Relaxed structures: Rh3Pt

Films of Rh3Pt with (110) faces were cut to different thicknesses. Each has the bulk's composition, and bare surfaces. Indices refer to the conventional cell of the ordered crystal (P4/mmm). On the cubic axes of the simpler crystal in which Rh and Pt aren't told apart, (110) is of the type {100}. The in-plane lattice was held at the bulk's, and all atoms relaxed.

Rh3Pt (P4/mmm), relaxed in r2SCAN (VASP):
{"group": "P4/mmm", "cell": {"a": 2.712, "c": 7.7}, "sites": [["Pt", "1b", 0, 0, 0.5], ["Rh", "1a", 0, 0, 0], ["Rh", "2h", 0.5, 0.5, 0.2419]]}

Rh3Pt (P4/mmm), relaxed in PBEsol (GPAW):
{"group": "P4/mmm", "cell": {"a": 2.7, "c": 7.667}, "sites": [["Pt", "1b", 0, 0, 0.5], ["Rh", "1a", 0, 0, 0], ["Rh", "2h", 0.5, 0.5, 0.2425]]}

The (110) surface of Rh3Pt (P4/mmm), 3.8 Å film, relaxed in r2SCAN (VASP):
8
Lattice="7.7002 0 0 0 3.8351 0 0 0 14.9091" pbc="T T F"
Pt 3.85 1.918 6.517
Rh 1.92 0 6.572
Rh 5.78 0 6.572
Rh 0 1.918 6.629
Rh 0 0 8.281
Rh 1.92 1.918 8.337
Rh 5.78 1.918 8.337
Pt 3.85 0 8.392

The (110) surface of Rh3Pt (P4/mmm), 3.8 Å film, relaxed in PBEsol (GPAW):
8
Lattice="7.6675 0 0 0 3.8183 0 0 0 14.9091" pbc="T T F"
Pt 3.834 1.909 6.524
Rh 1.909 0 6.574
Rh 5.759 0 6.574
Rh 0 1.909 6.617
Rh 0 0 8.292
Rh 1.909 1.909 8.336
Rh 5.759 1.909 8.336
Pt 3.834 0 8.385

The (110) surface of Rh3Pt (P4/mmm), 5.7 Å film, relaxed in r2SCAN (VASP):
12
Lattice="7.7002 0 0 0 3.8351 0 0 0 16.8183" pbc="T T F"
Pt 3.85 1.918 6.525
Rh 1.893 0 6.568
Rh 5.807 0 6.568
Rh 0 1.918 6.606
Rh 0 0 8.409
Pt 3.85 0 8.409
Rh 1.894 1.918 8.409
Rh 5.806 1.918 8.409
Rh 0 1.918 10.212
Rh 1.893 0 10.251
Rh 5.807 0 10.251
Pt 3.85 1.918 10.293

The (110) surface of Rh3Pt (P4/mmm), 5.7 Å film, relaxed in PBEsol (GPAW):
12
Lattice="7.6675 0 0 0 3.8183 0 0 0 16.8183" pbc="T T F"
Pt 3.834 1.909 6.534
Rh 1.887 0 6.572
Rh 5.781 0 6.572
Rh 0 1.909 6.607
Rh 0 0 8.409
Pt 3.834 0 8.409
Rh 1.888 1.909 8.409
Rh 5.779 1.909 8.409
Rh 1.887 0 10.246
Rh 5.781 0 10.246
Rh 0 1.909 10.211
Pt 3.834 1.909 10.284

The (110) surface of Rh3Pt (P4/mmm), 7.6 Å film, relaxed in r2SCAN (VASP):
16
Lattice="7.7002 0 0 0 3.8351 0 0 0 18.7274" pbc="T T F"
Pt 3.85 1.918 6.524
Rh 1.899 0 6.552
Rh 5.801 0 6.552
Rh 0 1.918 6.583
Rh 0 0 8.396
Pt 3.85 0 8.416
Rh 1.867 1.918 8.401
Rh 5.833 1.918 8.401
Rh 1.867 0 10.327
Rh 5.833 0 10.327
Rh 0 1.918 10.331
Pt 3.85 1.918 10.311
Rh 0 0 12.144
Pt 3.85 0 12.204
Rh 1.899 1.918 12.176
Rh 5.801 1.918 12.176

The (110) surface of Rh3Pt (P4/mmm), 7.6 Å film, relaxed in PBEsol (GPAW):
16
Lattice="7.6675 0 0 0 3.8183 0 0 0 18.7274" pbc="T T F"
Pt 3.834 1.909 6.534
Rh 1.89 0 6.562
Rh 5.777 0 6.562
Rh 0 1.909 6.591
Rh 0 0 8.402
Pt 3.834 0 8.417
Rh 1.865 1.909 8.405
Rh 5.803 1.909 8.405
Rh 1.865 0 10.323
Rh 5.803 0 10.323
Rh 0 1.909 10.325
Pt 3.834 1.909 10.31
Rh 0 0 12.137
Pt 3.834 0 12.193
Rh 1.89 1.909 12.165
Rh 5.777 1.909 12.165
